Relaxed structures: Ca2TiGeN4

Biaxial strain was applied to Ca2TiGeN4 in the (001) plane. Positive strain is tensile. The atoms and the rest of the lattice relaxed, so that the only stress is the imposed one.

Ca2TiGeN4 (I-4), -1% biaxial strain in the (001) plane, relaxed in PBEsol (Quantum ESPRESSO):
{"group": "I-4", "cell": {"a": 5.32, "c": 7.766}, "sites": [["Ca", "2b", 0, 0, 0.5], ["Ca", "2d", 0, 0.5, 0.75], ["Ge", "2a", 0, 0, 0], ["N", "8g", 0.1755, 0.7543, 0.124], ["Ti", "2c", 0, 0.5, 0.25]]}

Ca2TiGeN4 (I-4), -2% biaxial strain in the (001) plane, relaxed in PBEsol (Quantum ESPRESSO):
{"group": "I-4", "cell": {"a": 5.266, "c": 7.959}, "sites": [["Ca", "2b", 0, 0, 0.5], ["Ca", "2d", 0, 0.5, 0.75], ["Ge", "2a", 0, 0, 0], ["N", "8g", 0.1753, 0.7544, 0.1242], ["Ti", "2c", 0, 0.5, 0.25]]}

Ca2TiGeN4 (I-4), -3% biaxial strain in the (001) plane, relaxed in PBEsol (Quantum ESPRESSO):
{"group": "I-4", "cell": {"a": 5.212, "c": 8.161}, "sites": [["Ca", "2b", 0, 0, 0.5], ["Ca", "2d", 0, 0.5, 0.75], ["Ge", "2a", 0, 0, 0], ["N", "8g", 0.175, 0.7545, 0.1243], ["Ti", "2c", 0, 0.5, 0.25]]}

Ca2TiGeN4 (I-4), -3% biaxial strain in the (001) plane, other dimensions held, relaxed in PBEsol (Quantum ESPRESSO):
{"group": "I-4", "cell": {"a": 5.212, "c": 7.589}, "sites": [["Ca", "2b", 0, 0, 0.5], ["Ca", "2d", 0, 0.5, 0.75], ["Ge", "2a", 0, 0, 0], ["N", "8g", 0.1804, 0.754, 0.1234], ["Ti", "2c", 0, 0.5, 0.25]]}
